Relaxed structures: CdSnO3

In CdSnO3, one Sn atom in 8 was replaced by Ga, Ge or Bi. All runs used one cell of 40 atoms, in which the atoms and the lattice relaxed.

CdSnO3 (Pnma), relaxed in r2SCAN:
{"group": "Pnma", "cell": {"a": 5.6, "b": 7.904, "c": 5.475}, "sites": [["Cd", "4c", 0.0463, 0.25, 0.4882], ["O", "4c", 0.0503, 0.75, 0.1125], ["O", "8d", 0.1977, 0.5602, 0.6942], ["Sn", "4a", 0, 0, 0]]}

CdSnO3 (Pnma), relaxed in r2SCAN+D3(BJ)-ATM:
{"group": "Pnma", "cell": {"a": 5.591, "b": 7.886, "c": 5.464}, "sites": [["Cd", "4c", 0.0468, 0.25, 0.4881], ["O", "4c", 0.0501, 0.75, 0.1128], ["O", "8d", 0.1975, 0.5603, 0.694], ["Sn", "4a", 0, 0, 0]]}

Ga substituting for Sn in CdSnO3 (Pnma), 1 in 8, spin-polarized, relaxed in r2SCAN:
40
Lattice="-5.5857 -0.01 -5.4432 5.5886 0.0193 -5.4461 -0.0209 -7.8724 0.0067" pbc="T T T"
O 0.256 -1.927 -10.317
O -1.137 -7.424 -9.286
O -1.096 -4.394 -9.203
Cd 0.248 -5.955 -8.282
Cd -0.253 -1.944 -8.148
O -3.075 -5.906 -7.545
O 2.491 -5.893 -7.535
O 1.096 -3.424 -7.108
O 1.128 -0.487 -7.089
O -1.719 -3.441 -6.478
O 3.89 -3.445 -6.505
O -1.669 -0.486 -6.519
O 3.961 -0.438 -6.515
O -0.3 -5.904 -6.09
Cd -3.118 -1.91 -5.516
Cd 2.554 -1.932 -5.518
Cd 3.1 -5.953 -5.366
Cd -2.572 -5.932 -5.365
Sn -0.009 -3.932 -5.441
Sn 0.001 0.005 -5.445
O 0.282 -1.959 -4.793
O -3.979 -7.425 -4.368
O 1.651 -7.377 -4.364
O -3.908 -4.418 -4.378
O 1.701 -4.422 -4.405
O -1.146 -7.376 -3.794
O -1.114 -4.44 -3.774
O -2.509 -1.97 -3.347
O 3.057 -1.957 -3.337
Cd 0.235 -5.92 -2.735
Sn -2.803 -3.941 -2.718
Sn 2.784 -3.927 -2.72
Sn -2.793 -0.005 -2.722
Sn 2.794 0.01 -2.723
Cd -0.266 -1.908 -2.6
O 1.078 -3.469 -1.679
O 1.119 -0.439 -1.597
O -0.274 -5.936 -0.566
Sn -0.01 -3.936 0.003
Ga 0 0 0

Ga substituting for Sn in CdSnO3 (Pnma), 1 in 8, spin-polarized, relaxed in PBEsol:
40
Lattice="-5.5808 -0.01 -5.4411 5.584 0.0203 -5.4444 -0.0215 -7.8819 0.0075" pbc="T T T"
O 0.275 -1.929 -10.297
O -1.134 -7.416 -9.279
O -1.09 -4.418 -9.192
Cd 0.253 -5.968 -8.284
Cd -0.256 -1.946 -8.148
O -3.098 -5.911 -7.523
O 2.467 -5.898 -7.511
O 1.09 -3.407 -7.109
O 1.12 -0.506 -7.092
O -1.724 -3.427 -6.468
O 3.882 -3.427 -6.499
O -1.673 -0.502 -6.508
O 3.956 -0.455 -6.51
O -0.322 -5.91 -6.106
Cd -3.122 -1.912 -5.519
Cd 2.547 -1.928 -5.518
Cd 3.103 -5.96 -5.359
Cd -2.566 -5.944 -5.36
Sn -0.009 -3.936 -5.439
Sn 0.002 0.005 -5.443
O 0.303 -1.961 -4.772
O -3.974 -7.416 -4.368
O 1.655 -7.369 -4.37
O -3.9 -4.445 -4.379
O 1.706 -4.445 -4.41
O -1.139 -7.366 -3.786
O -1.108 -4.464 -3.769
O -2.485 -1.973 -3.367
O 3.079 -1.96 -3.355
Cd 0.238 -5.926 -2.731
Sn -2.801 -3.946 -2.717
Sn 2.781 -3.931 -2.718
Sn -2.79 -0.005 -2.721
Sn 2.792 0.01 -2.722
Cd -0.271 -1.903 -2.594
O 1.071 -3.454 -1.686
O 1.115 -0.455 -1.599
O -0.293 -5.942 -0.581
Sn -0.011 -3.941 0.004
Ga 0 0 0

Ga substituting for Sn in CdSnO3 (Pnma), 1 in 8, spin-polarized, relaxed in r2SCAN+D3(BJ)-ATM:
40
Lattice="-5.576 -0.01 -5.4323 5.5786 0.0192 -5.435 -0.0208 -7.8531 0.0066" pbc="T T T"
O 0.255 -1.921 -10.296
O -1.134 -7.406 -9.266
O -1.093 -4.384 -9.183
Cd 0.25 -5.941 -8.267
Cd -0.255 -1.939 -8.132
O -3.07 -5.891 -7.529
O 2.486 -5.878 -7.518
O 1.092 -3.414 -7.095
O 1.124 -0.486 -7.076
O -1.718 -3.432 -6.463
O 3.882 -3.437 -6.49
O -1.668 -0.484 -6.504
O 3.953 -0.437 -6.501
O -0.299 -5.889 -6.08
Cd -3.115 -1.905 -5.506
Cd 2.546 -1.927 -5.507
Cd -2.564 -5.917 -5.354
Cd 3.097 -5.939 -5.355
Sn -0.009 -3.922 -5.43
Sn 0.001 0.005 -5.434
O 0.281 -1.955 -4.781
O -3.971 -7.407 -4.36
O 1.65 -7.36 -4.357
O -3.9 -4.407 -4.37
O 1.7 -4.412 -4.398
O -1.142 -7.358 -3.785
O -1.111 -4.43 -3.766
O -2.504 -1.966 -3.343
O 3.052 -1.953 -3.331
Cd 0.237 -5.905 -2.729
Sn -2.798 -3.932 -2.713
Sn 2.779 -3.917 -2.714
Sn -2.788 -0.005 -2.716
Sn 2.789 0.01 -2.717
Cd -0.269 -1.903 -2.594
O 1.075 -3.46 -1.678
O 1.116 -0.438 -1.594
O -0.273 -5.923 -0.565
Sn -0.01 -3.927 0.003
Ga 0 0 0

Ga substituting for Sn in CdSnO3 (Pnma), 1 in 8, spin-polarized, relaxed in HSE06:
40
Lattice="-5.5673 -0.0172 -5.4354 5.5789 0.0189 -5.4472 -0.0256 -7.873 0.0013" pbc="T T T"
O 0.269 -1.925 -10.319
O -1.121 -7.427 -9.286
O -1.085 -4.395 -9.202
Cd 0.26 -5.935 -8.263
Cd -0.231 -1.951 -8.136
O -3.075 -5.919 -7.552
O 2.505 -5.891 -7.543
O 1.089 -3.443 -7.115
O 1.118 -0.475 -7.089
O -1.716 -3.455 -6.476
O 3.883 -3.454 -6.5
O -1.669 -0.481 -6.517
O 3.951 -0.435 -6.517
O -0.297 -5.908 -6.073
Cd -3.081 -1.918 -5.497
Cd 2.566 -1.926 -5.516
Cd 3.067 -5.953 -5.384
Cd -2.58 -5.945 -5.365
Sn -0.007 -3.936 -5.441
Sn 0.006 0.001 -5.441
O 0.283 -1.963 -4.808
O -3.965 -7.436 -4.365
O 1.655 -7.391 -4.364
O -3.897 -4.417 -4.381
O 1.702 -4.416 -4.405
O -1.133 -7.396 -3.792
O -1.103 -4.429 -3.766
O -2.519 -1.98 -3.338
O 3.061 -1.952 -3.329
Cd 0.217 -5.92 -2.746
Sn -2.796 -3.945 -2.717
Sn 2.777 -3.927 -2.723
Sn -2.784 -0.009 -2.718
Sn 2.789 0.009 -2.724
Cd -0.274 -1.936 -2.618
O 1.071 -3.476 -1.679
O 1.107 -0.445 -1.595
O -0.283 -5.946 -0.562
Sn -0.013 -3.936 0.001
Ga 0 0 0

Ge substituting for Sn in CdSnO3 (Pnma), 1 in 8, relaxed in r2SCAN:
40
Lattice="-5.5621 -0.0147 -5.4417 5.5674 0.0222 -5.4471 -0.0263 -7.8513 0.0054" pbc="T T T"
O 0.236 -1.86 -10.341
O -1.091 -7.441 -9.32
O -1.076 -4.361 -9.2
Cd 0.223 -5.931 -8.269
Cd -0.248 -1.936 -8.152
O -3.037 -5.898 -7.556
O 2.471 -5.884 -7.566
O 1.086 -3.423 -7.115
O 1.15 -0.494 -7.075
O 3.86 -3.476 -6.482
O -1.717 -3.443 -6.48
O -1.655 -0.488 -6.534
O 3.989 -0.416 -6.469
O -0.293 -5.891 -6.081
Cd -3.078 -1.927 -5.501
Cd 2.55 -1.926 -5.515
Cd -2.571 -5.918 -5.368
Cd 3.057 -5.917 -5.382
Sn -0.01 -3.922 -5.442
Sn 0.003 0.004 -5.444
O 0.272 -1.953 -4.802
O -4.01 -7.428 -4.414
O -3.881 -4.368 -4.402
O 1.696 -4.4 -4.404
O 1.634 -7.355 -4.35
O -1.171 -7.35 -3.808
O -1.107 -4.421 -3.768
O -2.492 -1.96 -3.317
O 3.016 -1.946 -3.328
Cd 0.227 -5.908 -2.732
Sn -2.794 -3.933 -2.718
Sn 2.771 -3.915 -2.721
Sn -2.781 -0.007 -2.721
Sn 2.784 0.011 -2.724
Cd -0.244 -1.912 -2.614
O 1.056 -3.483 -1.683
O 1.07 -0.403 -1.563
O -0.257 -5.983 -0.542
Sn -0.013 -3.926 0.003
Ge 0 0 0

Ge substituting for Sn in CdSnO3 (Pnma), 1 in 8, relaxed in PBEsol:
40
Lattice="-5.5581 -0.0149 -5.4419 5.565 0.0235 -5.449 -0.0272 -7.862 0.0062" pbc="T T T"
O 0.259 -1.863 -10.323
O -1.085 -7.433 -9.314
O -1.068 -4.384 -9.194
Cd 0.229 -5.939 -8.271
Cd -0.252 -1.939 -8.15
O -3.06 -5.905 -7.537
O 2.45 -5.891 -7.548
O 1.078 -3.413 -7.123
O 1.146 -0.514 -7.081
O 3.85 -3.462 -6.476
O -1.722 -3.434 -6.473
O -1.659 -0.508 -6.528
O 3.982 -0.435 -6.466
O -0.313 -5.899 -6.099
Cd -3.079 -1.931 -5.504
Cd 2.543 -1.926 -5.519
Cd -2.563 -5.927 -5.365
Cd 3.059 -5.922 -5.381
Sn -0.01 -3.927 -5.442
Sn 0.003 0.004 -5.445
O 0.293 -1.954 -4.786
O -4.002 -7.419 -4.419
O 1.639 -7.346 -4.356
O -3.871 -4.392 -4.409
O 1.702 -4.42 -4.411
O -1.167 -7.339 -3.804
O -1.099 -4.44 -3.762
O -2.471 -1.963 -3.336
O 3.039 -1.948 -3.347
Cd 0.232 -5.914 -2.735
Sn -2.793 -3.938 -2.718
Sn 2.769 -3.919 -2.721
Sn -2.779 -0.007 -2.721
Sn 2.783 0.012 -2.724
Cd -0.249 -1.914 -2.613
O 1.048 -3.469 -1.691
O 1.065 -0.42 -1.57
O -0.279 -5.991 -0.561
Sn -0.014 -3.931 0.003
Ge 0 0 0

Ge substituting for Sn in CdSnO3 (Pnma), 1 in 8, relaxed in r2SCAN+D3(BJ)-ATM:
40
Lattice="-5.552 -0.0142 -5.4309 5.5572 0.0216 -5.4361 -0.0254 -7.8328 0.0054" pbc="T T T"
O 0.234 -1.856 -10.321
O -1.087 -7.424 -9.3
O -1.073 -4.351 -9.18
Cd 0.226 -5.918 -8.253
Cd -0.25 -1.932 -8.135
O -3.031 -5.884 -7.539
O 2.467 -5.87 -7.549
O 1.083 -3.415 -7.102
O 1.146 -0.493 -7.063
O 3.852 -3.468 -6.467
O -1.714 -3.434 -6.466
O -1.654 -0.487 -6.519
O 3.98 -0.415 -6.455
O -0.292 -5.877 -6.071
Cd -3.074 -1.922 -5.49
Cd 2.543 -1.921 -5.505
Cd -2.563 -5.904 -5.357
Cd 3.054 -5.903 -5.371
Sn -0.01 -3.913 -5.431
Sn 0.003 0.004 -5.433
O 0.272 -1.948 -4.791
O -4 -7.41 -4.406
O -3.872 -4.357 -4.394
O 1.694 -4.391 -4.396
O 1.634 -7.338 -4.343
O -1.166 -7.332 -3.799
O -1.103 -4.411 -3.759
O -2.488 -1.955 -3.312
O 3.01 -1.942 -3.322
Cd 0.23 -5.894 -2.726
Sn -2.789 -3.923 -2.713
Sn 2.766 -3.906 -2.715
Sn -2.776 -0.007 -2.715
Sn 2.779 0.011 -2.718
Cd -0.246 -1.908 -2.608
O 1.053 -3.475 -1.681
O 1.067 -0.401 -1.561
O -0.255 -5.969 -0.541
Sn -0.013 -3.916 0.003
Ge 0 0 0

Ge substituting for Sn in CdSnO3 (Pnma), 1 in 8, relaxed in HSE06:
40
Lattice="-5.5485 -0.0169 -5.4339 5.5548 0.0242 -5.4403 -0.0291 -7.8475 0.0053" pbc="T T T"
O 0.239 -1.86 -10.332
O -1.089 -7.442 -9.306
O -1.073 -4.356 -9.188
Cd 0.21 -5.929 -8.253
Cd -0.236 -1.934 -8.147
O -3.033 -5.897 -7.551
O 2.464 -5.881 -7.563
O 1.08 -3.426 -7.107
O 1.147 -0.488 -7.066
O 3.848 -3.476 -6.472
O -1.716 -3.447 -6.47
O -1.653 -0.483 -6.524
O 3.978 -0.411 -6.461
O -0.294 -5.889 -6.067
Cd -3.061 -1.926 -5.488
Cd 2.555 -1.923 -5.503
Cd -2.578 -5.917 -5.366
Cd 3.038 -5.914 -5.381
Sn -0.011 -3.92 -5.434
Sn 0.003 0.004 -5.437
O 0.271 -1.951 -4.802
O -4.001 -7.43 -4.408
O -3.871 -4.364 -4.397
O 1.693 -4.393 -4.399
O 1.631 -7.357 -4.345
O -1.17 -7.352 -3.803
O -1.103 -4.415 -3.762
O -2.487 -1.959 -3.306
O 3.01 -1.943 -3.318
Cd 0.213 -5.907 -2.722
Sn -2.789 -3.932 -2.714
Sn 2.763 -3.912 -2.718
Sn -2.774 -0.008 -2.717
Sn 2.777 0.012 -2.72
Cd -0.233 -1.911 -2.616
O 1.05 -3.484 -1.681
O 1.066 -0.398 -1.563
O -0.262 -5.98 -0.537
Sn -0.015 -3.924 0.003
Ge 0 0 0

Bi substituting for Sn in CdSnO3 (Pnma), 1 in 8, relaxed in r2SCAN:
40
Lattice="-5.6423 0.0175 -5.5145 5.6326 -0.0218 -5.5047 0.0279 -7.9661 -0.0031" pbc="T T T"
O 0.344 -2.072 -10.33
O -1.134 -4.48 -9.35
O -1.116 -7.398 -9.255
Cd 0.288 -5.926 -8.29
Cd -0.265 -2.011 -8.154
O -3.133 -5.967 -7.646
O 2.556 -5.976 -7.636
O 1.123 -3.529 -7.189
O 1.063 -0.447 -7.231
O -1.685 -3.521 -6.589
O 3.956 -3.478 -6.597
O -1.721 -0.474 -6.563
O 3.822 -0.527 -6.577
O -0.273 -5.971 -6.101
Cd -3.043 -2.011 -5.579
Cd 2.539 -2.044 -5.554
Cd -2.521 -5.927 -5.468
Sn 0.009 -3.985 -5.511
Sn -0.005 -0.002 -5.51
Cd 3.061 -5.959 -5.443
O 0.291 -1.999 -4.921
O 1.739 -7.496 -4.46
O -3.804 -7.443 -4.446
O -3.938 -4.492 -4.425
O 1.703 -4.449 -4.433
O -1.044 -7.524 -3.791
O -1.105 -4.441 -3.833
O -2.537 -1.995 -3.386
O 3.152 -2.004 -3.377
Cd 0.283 -5.959 -2.868
Sn -2.807 -3.974 -2.759
Sn 2.83 -3.994 -2.754
Sn -2.821 0.009 -2.757
Sn 2.816 -0.011 -2.752
Cd -0.269 -2.045 -2.732
O 1.134 -0.572 -1.768
O 1.152 -3.491 -1.672
O -0.326 -5.898 -0.692
Sn 0.014 -3.983 -0.002
Bi 0 0 0

Bi substituting for Sn in CdSnO3 (Pnma), 1 in 8, relaxed in PBEsol:
40
Lattice="-5.6347 0.0173 -5.5154 5.6253 -0.0217 -5.5058 0.0276 -7.9733 -0.0032" pbc="T T T"
O 0.364 -2.069 -10.321
O -1.108 -7.39 -9.257
O -1.124 -4.498 -9.345
Cd 0.289 -5.931 -8.292
Cd -0.269 -2.012 -8.155
O -3.148 -5.973 -7.632
O 2.527 -5.981 -7.623
O 1.114 -3.514 -7.198
O 1.054 -0.46 -7.241
O -1.692 -3.508 -6.582
O 3.946 -3.466 -6.592
O -1.723 -0.493 -6.561
O 3.811 -0.536 -6.566
O -0.296 -5.977 -6.12
Cd -3.042 -2.011 -5.58
Cd 2.534 -2.048 -5.556
Cd -2.515 -5.93 -5.469
Sn 0.009 -3.989 -5.512
Sn -0.005 -0.002 -5.511
Cd 3.06 -5.966 -5.445
O 0.314 -2.001 -4.905
O 1.741 -7.485 -4.463
O -3.793 -7.441 -4.459
O -3.928 -4.512 -4.432
O 1.71 -4.47 -4.443
O -1.035 -7.518 -3.783
O -1.096 -4.464 -3.826
O -2.509 -1.996 -3.401
O 3.166 -2.005 -3.393
Cd 0.287 -5.965 -2.869
Sn -2.804 -3.978 -2.759
Sn 2.826 -3.998 -2.755
Sn -2.817 0.009 -2.758
Sn 2.813 -0.011 -2.753
Cd -0.27 -2.047 -2.733
O 1.126 -0.587 -1.767
O 1.142 -3.48 -1.68
O -0.345 -5.908 -0.703
Sn 0.014 -3.987 -0.002
Bi 0 0 0

Bi substituting for Sn in CdSnO3 (Pnma), 1 in 8, relaxed in r2SCAN+D3(BJ)-ATM:
40
Lattice="-5.6324 0.017 -5.5026 5.6229 -0.0209 -5.4929 0.0269 -7.9465 -0.0029" pbc="T T T"
O 0.344 -2.067 -10.306
O -1.132 -4.47 -9.33
O -1.113 -7.379 -9.234
Cd 0.29 -5.911 -8.273
Cd -0.268 -2.005 -8.135
O -3.128 -5.952 -7.628
O 2.551 -5.961 -7.618
O 1.12 -3.52 -7.175
O 1.06 -0.446 -7.217
O -1.684 -3.512 -6.574
O 3.948 -3.468 -6.582
O 3.815 -0.525 -6.561
O -1.72 -0.472 -6.547
O -0.272 -5.956 -6.09
Cd -3.041 -2.006 -5.568
Cd -2.514 -5.913 -5.455
Sn 0.009 -3.975 -5.499
Cd 2.531 -2.037 -5.543
Sn -0.005 -0.002 -5.498
Cd 3.059 -5.944 -5.431
O 0.289 -1.994 -4.909
O 1.737 -7.478 -4.451
O -3.798 -7.425 -4.438
O -3.931 -4.483 -4.417
O 1.701 -4.439 -4.424
O -1.043 -7.505 -3.782
O -1.102 -4.431 -3.823
O -2.534 -1.99 -3.38
O 3.146 -1.998 -3.371
Cd 0.285 -5.945 -2.863
Sn -2.803 -3.965 -2.753
Sn -2.816 0.008 -2.751
Sn 2.825 -3.984 -2.748
Cd -0.273 -2.039 -2.725
Sn 2.811 -0.01 -2.746
O 1.131 -0.571 -1.765
O 1.149 -3.481 -1.669
O -0.326 -5.884 -0.693
Sn 0.013 -3.973 -0.001
Bi 0 0 0

Bi substituting for Sn in CdSnO3 (Pnma), 1 in 8, relaxed in HSE06:
40
Lattice="-5.6252 0.0185 -5.5081 5.6161 -0.023 -5.4988 0.0294 -7.9624 -0.0032" pbc="T T T"
O 0.335 -2.063 -10.336
O -1.104 -7.411 -9.25
O -1.127 -4.473 -9.338
Cd 0.274 -5.924 -8.273
Cd -0.25 -2.011 -8.154
O -3.122 -5.963 -7.646
O 2.548 -5.975 -7.635
O 1.116 -3.536 -7.185
O 1.06 -0.446 -7.222
O -1.681 -3.524 -6.581
O 3.94 -3.488 -6.587
O -1.72 -0.467 -6.552
O 3.82 -0.521 -6.569
O -0.274 -5.968 -6.087
Cd -3.019 -2.013 -5.564
Cd -2.526 -5.926 -5.469
Sn 0.01 -3.983 -5.505
Cd 2.547 -2.041 -5.541
Sn -0.005 -0.002 -5.503
Cd 3.039 -5.954 -5.446
O 0.294 -1.998 -4.923
O 1.74 -7.499 -4.458
O -3.8 -7.446 -4.441
O -3.919 -4.479 -4.423
O 1.701 -4.443 -4.429
O -1.039 -7.521 -3.788
O -1.096 -4.431 -3.825
O -2.528 -1.992 -3.375
O 3.143 -2.004 -3.364
Cd 0.27 -5.956 -2.856
Sn -2.798 -3.972 -2.756
Sn 2.823 -3.993 -2.751
Sn -2.813 0.009 -2.754
Cd -0.253 -2.043 -2.737
Sn 2.808 -0.011 -2.749
O 1.124 -0.556 -1.76
O 1.147 -3.494 -1.672
O -0.315 -5.904 -0.674
Sn 0.015 -3.981 -0.002
Bi 0 0 0
